Relaxed structures: BaRh2In

Films of BaRh2In were cut with (10-10) or (11-20) faces. Each has the bulk's composition, and bare surfaces. Indices refer to the conventional cell of the ordered crystal (R-3m). The in-plane lattice was held at the bulk's, and all atoms relaxed.

The (10-10) surface of BaRh2In (R-3m), 8.0 Å film, relaxed in r2SCAN:
24
Lattice="16.6052 0 0 0 4.6463 0 0 0 19.6647" pbc="T T F"
In 13.926 2.323 6.306
Ba 5.731 2.323 6.519
Rh 3.064 2.323 6.616
Rh 8.423 2.323 6.922
Ba 10.955 0 7.58
Rh 13.859 0 7.564
In 2.892 0 7.758
Rh 8.06 0 8.002
Ba 0.042 2.323 8.892
Rh 13.604 2.323 8.954
Rh 3.026 2.323 9.241
In 8.381 2.323 9.468
In 13.759 0 10.197
Rh 2.509 0 10.423
Rh 8.537 0 10.711
Ba 5.493 0 10.773
Rh 14.08 2.323 11.663
In 2.643 2.323 11.906
Rh 8.281 2.323 12.101
Ba 11.185 2.323 12.085
Rh 13.717 0 12.742
Rh 2.472 0 13.049
Ba 16.409 0 13.145
In 8.215 0 13.358

The (10-10) surface of BaRh2In (R-3m), 8.0 Å film, relaxed in PBEsol:
24
Lattice="16.3097 0 0 0 4.6174 0 0 0 19.6647" pbc="T T F"
In 13.712 2.309 6.319
Ba 5.631 2.309 6.54
Rh 3.014 2.309 6.629
Rh 8.282 2.309 6.923
Ba 10.768 0 7.607
Rh 13.617 0 7.58
In 2.814 0 7.768
Rh 7.922 0 8.005
Ba 0.028 2.309 8.957
Rh 13.336 2.309 8.961
Rh 2.983 2.309 9.242
In 8.25 2.309 9.462
In 13.497 0 10.203
Rh 2.454 0 10.423
Ba 5.409 0 10.708
Rh 8.411 0 10.704
Rh 13.824 2.309 11.66
In 2.622 2.309 11.896
Rh 8.129 2.309 12.084
Ba 10.978 2.309 12.058
Rh 13.464 0 12.741
Rh 2.422 0 13.036
Ba 16.116 0 13.125
In 8.035 0 13.346

The (11-20) surface of BaRh2In (R-3m), 11.5 Å film, relaxed in r2SCAN:
20
Lattice="7.7084 -0.0453 0 -2.0734 5.7908 0 0 0 22.2349" pbc="T T F"
Ba 2.817 2.873 6.245
In -1.037 2.895 6.289
Rh 4.847 0.849 6.645
Rh 0.788 4.896 6.645
Ba 0 0 8.614
Rh 5.615 2.114 8.739
Rh 0.02 3.632 8.739
In 3.854 -0.023 8.904
Rh 4.945 0.877 11.117
In -1.037 2.895 11.117
Ba 2.817 2.873 11.117
Rh 0.69 4.868 11.117
In 3.854 -0.023 13.331
Rh 5.615 2.114 13.496
Rh 0.02 3.632 13.496
Ba 0 0 13.621
Rh 4.847 0.849 15.59
Rh 0.788 4.896 15.59
In -1.037 2.895 15.946
Ba 2.817 2.873 15.99

The (11-20) surface of BaRh2In (R-3m), 11.5 Å film, relaxed in PBEsol:
20
Lattice="7.6147 -0.0001 0 -2.0148 5.71 0 0 0 22.2349" pbc="T T F"
In -1.007 2.855 6.323
Ba 2.8 2.855 6.312
Rh 4.796 0.863 6.654
Rh 0.804 4.847 6.654
Ba 0 0 8.646
Rh 5.546 2.123 8.756
Rh 0.053 3.587 8.756
In 3.807 0 8.907
Rh 4.895 0.883 11.117
In -1.007 2.855 11.117
Ba 2.8 2.855 11.117
Rh 0.705 4.827 11.117
In 3.807 0 13.328
Rh 5.546 2.123 13.479
Rh 0.053 3.587 13.479
Ba 0 0 13.589
Rh 4.796 0.863 15.581
Rh 0.804 4.847 15.581
In -1.007 2.855 15.911
Ba 2.8 2.855 15.923
